Relaxed structures: LaYO3

In LaYO3, every La atom was replaced by Al, Sc or Lu. Each began in the structure of LaYO3, and the atoms and the lattice relaxed within its symmetry.

LaYO3 (P21/m), relaxed in LDA (VASP):
{"group": "P2_1/m", "cell": {"a": 5.709, "b": 3.908, "c": 8.081, "beta": 100.01}, "sites": [["La", "2e", 0.2257, 0.75, 0.391], ["O", "2e", 0.0597, 0.75, 0.6587], ["O", "2e", 0.4362, 0.75, 0.1184], ["O", "2e", 0.4505, 0.25, 0.3829], ["Y", "2e", 0.3883, 0.75, 0.8336]]}

LaYO3 (P21/m), relaxed in r2SCAN+D3(BJ) (our DFT code):
{"group": "P2_1/m", "cell": {"a": 5.795, "b": 3.956, "c": 8.219, "beta": 100.6}, "sites": [["La", "2e", 0.225, 0.75, 0.3916], ["O", "2e", 0.0632, 0.75, 0.6598], ["O", "2e", 0.4335, 0.75, 0.1163], ["O", "2e", 0.4482, 0.25, 0.382], ["Y", "2e", 0.3927, 0.75, 0.8333]]}

LaYO3 (P21/m), relaxed in HSE06 (our DFT code):
{"group": "P2_1/m", "cell": {"a": 5.81, "b": 3.953, "c": 8.272, "beta": 101.32}, "sites": [["La", "2e", 0.2243, 0.75, 0.3948], ["O", "2e", 0.0678, 0.75, 0.6575], ["O", "2e", 0.4331, 0.75, 0.1138], ["O", "2e", 0.445, 0.25, 0.3812], ["Y", "2e", 0.3978, 0.75, 0.8328]]}

LaYO3 (P21/m), relaxed in B3LYP (our DFT code):
{"group": "P2_1/m", "cell": {"a": 5.877, "b": 3.987, "c": 8.384, "beta": 101.92}, "sites": [["La", "2e", 0.2231, 0.75, 0.3949], ["O", "2e", 0.07, 0.75, 0.6575], ["O", "2e", 0.4327, 0.75, 0.1121], ["O", "2e", 0.4432, 0.25, 0.3802], ["Y", "2e", 0.4012, 0.75, 0.8326]]}

AlYO3 (P21/m), unstable to distortion according to a learned potential, relaxed in r2SCAN (our DFT code):
{"group": "P2_1/m", "cell": {"a": 5.038, "b": 3.195, "c": 8.681, "beta": 100.07}, "sites": [["Al", "2e", 0.2398, 0.75, 0.4546], ["O", "2e", 0.0778, 0.75, 0.6231], ["O", "2e", 0.3425, 0.75, 0.0808], ["O", "2e", 0.4053, 0.25, 0.3963], ["Y", "2e", 0.4092, 0.75, 0.8296]]}

AlYO3 (P21/m), unstable to distortion according to a learned potential, relaxed in PBEsol (our DFT code):
{"group": "P2_1/m", "cell": {"a": 5.029, "b": 3.18, "c": 8.688, "beta": 101.22}, "sites": [["Al", "2e", 0.2353, 0.75, 0.4528], ["O", "2e", 0.0727, 0.75, 0.6227], ["O", "2e", 0.3407, 0.75, 0.0768], ["O", "2e", 0.4086, 0.25, 0.394], ["Y", "2e", 0.413, 0.75, 0.8295]]}

AlYO3 (P21/m), unstable to distortion according to a learned potential, relaxed in r2SCAN+D3(BJ) (our DFT code):
{"group": "P2_1/m", "cell": {"a": 4.994, "b": 3.166, "c": 8.646, "beta": 99.67}, "sites": [["Al", "2e", 0.238, 0.75, 0.4527], ["O", "2e", 0.0706, 0.75, 0.6227], ["O", "2e", 0.3413, 0.75, 0.0827], ["O", "2e", 0.4115, 0.25, 0.395], ["Y", "2e", 0.403, 0.75, 0.8298]]}

AlYO3 (P21/m), unstable to distortion according to a learned potential, relaxed in HSE06 (our DFT code):
{"group": "P2_1/m", "cell": {"a": 5.056, "b": 3.216, "c": 8.679, "beta": 100.67}, "sites": [["Al", "2e", 0.2419, 0.75, 0.457], ["O", "2e", 0.0842, 0.75, 0.6242], ["O", "2e", 0.3436, 0.75, 0.0781], ["O", "2e", 0.3999, 0.25, 0.3973], ["Y", "2e", 0.4169, 0.75, 0.8299]]}

AlYO3 (P21/m), unstable to distortion according to a learned potential, relaxed in B3LYP (our DFT code):
{"group": "P2_1/m", "cell": {"a": 5.222, "b": 3.328, "c": 8.776, "beta": 100.83}, "sites": [["Al", "2e", 0.2603, 0.75, 0.4669], ["O", "2e", 0.1125, 0.75, 0.6283], ["O", "2e", 0.3496, 0.75, 0.0773], ["O", "2e", 0.3828, 0.25, 0.404], ["Y", "2e", 0.4283, 0.75, 0.8316]]}

ScYO3 (P21/m), relaxed in r2SCAN (our DFT code):
{"group": "P2_1/m", "cell": {"a": 5.179, "b": 3.413, "c": 7.914, "beta": 92.24}, "sites": [["O", "2e", 0.0055, 0.75, 0.6347], ["O", "2e", 0.2728, 0.25, 0.0188], ["O", "2e", 0.4872, 0.25, 0.3685], ["Sc", "2e", 0.2454, 0.75, 0.4334], ["Y", "2e", 0.2788, 0.75, 0.8632]]}

ScYO3 (P21/m), relaxed in PBEsol (our DFT code):
{"group": "P2_1/m", "cell": {"a": 5.158, "b": 3.399, "c": 7.872, "beta": 92.61}, "sites": [["O", "2e", 0.0065, 0.75, 0.6348], ["O", "2e", 0.276, 0.25, 0.0186], ["O", "2e", 0.4854, 0.25, 0.3687], ["Sc", "2e", 0.2446, 0.75, 0.4336], ["Y", "2e", 0.2831, 0.75, 0.8626]]}

ScYO3 (P21/m), relaxed in r2SCAN+D3(BJ) (our DFT code):
{"group": "P2_1/m", "cell": {"a": 5.136, "b": 3.399, "c": 7.853, "beta": 91.23}, "sites": [["O", "2e", 0.0019, 0.75, 0.635], ["O", "2e", 0.2638, 0.25, 0.023], ["O", "2e", 0.4915, 0.25, 0.3672], ["Sc", "2e", 0.2474, 0.75, 0.4319], ["Y", "2e", 0.2667, 0.75, 0.8652]]}

ScYO3 (P21/m), relaxed in HSE06 (our DFT code):
{"group": "P2_1/m", "cell": {"a": 5.219, "b": 3.413, "c": 7.988, "beta": 93.76}, "sites": [["O", "2e", 0.0101, 0.75, 0.6335], ["O", "2e", 0.2815, 0.25, 0.0105], ["O", "2e", 0.4815, 0.25, 0.3698], ["Sc", "2e", 0.2428, 0.75, 0.4354], ["Y", "2e", 0.294, 0.75, 0.8594]]}

ScYO3 (P21/m), relaxed in B3LYP (our DFT code):
{"group": "P2_1/m", "cell": {"a": 5.275, "b": 3.45, "c": 8.096, "beta": 94.3}, "sites": [["O", "2e", 0.0114, 0.75, 0.6324], ["O", "2e", 0.2832, 0.25, 0.0055], ["O", "2e", 0.4797, 0.25, 0.3705], ["Sc", "2e", 0.242, 0.75, 0.4367], ["Y", "2e", 0.2984, 0.75, 0.8577]]}

LuYO3 (P21/m), relaxed in r2SCAN (our DFT code):
{"group": "P2_1/m", "cell": {"a": 5.43, "b": 3.702, "c": 8.044, "beta": 96.16}, "sites": [["Lu", "2e", 0.2361, 0.75, 0.4106], ["O", "2e", 0.0495, 0.75, 0.6486], ["O", "2e", 0.4086, 0.75, 0.1211], ["O", "2e", 0.4477, 0.25, 0.3912], ["Y", "2e", 0.3773, 0.75, 0.8324]]}

LuYO3 (P21/m), relaxed in PBEsol (our DFT code):
{"group": "P2_1/m", "cell": {"a": 5.404, "b": 3.685, "c": 8.003, "beta": 96.25}, "sites": [["Lu", "2e", 0.2356, 0.75, 0.411], ["O", "2e", 0.0492, 0.75, 0.6485], ["O", "2e", 0.4095, 0.75, 0.1208], ["O", "2e", 0.4477, 0.25, 0.3911], ["Y", "2e", 0.3774, 0.75, 0.8326]]}

LuYO3 (P21/m), relaxed in LDA (VASP):
{"group": "P2_1/m", "cell": {"a": 5.349, "b": 3.661, "c": 7.872, "beta": 95.3}, "sites": [["Lu", "2e", 0.2366, 0.75, 0.408], ["O", "2e", 0.0444, 0.75, 0.6503], ["O", "2e", 0.4117, 0.75, 0.124], ["O", "2e", 0.4512, 0.25, 0.3918], ["Y", "2e", 0.3709, 0.75, 0.8337]]}

LuYO3 (P21/m), relaxed in r2SCAN+D3(BJ) (our DFT code):
{"group": "P2_1/m", "cell": {"a": 5.409, "b": 3.691, "c": 7.997, "beta": 95.74}, "sites": [["Lu", "2e", 0.2365, 0.75, 0.4092], ["O", "2e", 0.0473, 0.75, 0.6497], ["O", "2e", 0.4079, 0.75, 0.1222], ["O", "2e", 0.4495, 0.25, 0.3914], ["Y", "2e", 0.3745, 0.75, 0.833]]}

LuYO3 (P21/m), relaxed in HSE06 (our DFT code):
{"group": "P2_1/m", "cell": {"a": 5.454, "b": 3.699, "c": 8.127, "beta": 97.54}, "sites": [["Lu", "2e", 0.2339, 0.75, 0.4126], ["O", "2e", 0.0542, 0.75, 0.6473], ["O", "2e", 0.4087, 0.75, 0.1164], ["O", "2e", 0.445, 0.25, 0.3894], ["Y", "2e", 0.3846, 0.75, 0.8317]]}

LuYO3 (P21/m), held on the lattice of LaYO3, relaxed in r2SCAN (our DFT code):
{"group": "P2_1/m", "cell": {"a": 5.818, "b": 3.965, "c": 8.256, "beta": 100.85}, "sites": [["Lu", "2e", 0.2417, 0.75, 0.4239], ["O", "2e", 0.0901, 0.75, 0.6415], ["O", "2e", 0.4172, 0.25, 0.3935], ["O", "2e", 0.4271, 0.75, 0.1124], ["Y", "2e", 0.414, 0.75, 0.8292]]}

LuYO3 (P21/m), held on the lattice of LaYO3, relaxed in PBEsol (our DFT code):
{"group": "P2_1/m", "cell": {"a": 5.764, "b": 3.934, "c": 8.183, "beta": 100.57}, "sites": [["Lu", "2e", 0.2407, 0.75, 0.4229], ["O", "2e", 0.086, 0.75, 0.6421], ["O", "2e", 0.4191, 0.25, 0.3933], ["O", "2e", 0.4271, 0.75, 0.113], ["Y", "2e", 0.4111, 0.75, 0.8293]]}

LuYO3 (P21/m), held on the lattice of LaYO3, relaxed in r2SCAN+D3(BJ) (our DFT code):
{"group": "P2_1/m", "cell": {"a": 5.795, "b": 3.956, "c": 8.218, "beta": 100.58}, "sites": [["Lu", "2e", 0.241, 0.75, 0.4224], ["O", "2e", 0.0872, 0.75, 0.6419], ["O", "2e", 0.4184, 0.25, 0.3937], ["O", "2e", 0.426, 0.75, 0.1136], ["Y", "2e", 0.4118, 0.75, 0.829]]}

LuYO3 (P21/m), held on the lattice of LaYO3, relaxed in HSE06 (our DFT code):
{"group": "P2_1/m", "cell": {"a": 5.811, "b": 3.952, "c": 8.274, "beta": 101.33}, "sites": [["Lu", "2e", 0.24, 0.75, 0.4243], ["O", "2e", 0.0911, 0.75, 0.6422], ["O", "2e", 0.4171, 0.25, 0.392], ["O", "2e", 0.4275, 0.75, 0.11], ["Y", "2e", 0.4161, 0.75, 0.8297]]}

LuYO3 (P21/m), held on the lattice of LaYO3, relaxed in B3LYP (our DFT code):
{"group": "P2_1/m", "cell": {"a": 5.878, "b": 3.986, "c": 8.386, "beta": 101.94}, "sites": [["Lu", "2e", 0.24, 0.75, 0.4262], ["O", "2e", 0.0958, 0.75, 0.6416], ["O", "2e", 0.4141, 0.25, 0.3916], ["O", "2e", 0.4276, 0.75, 0.1077], ["Y", "2e", 0.4208, 0.75, 0.8299]]}
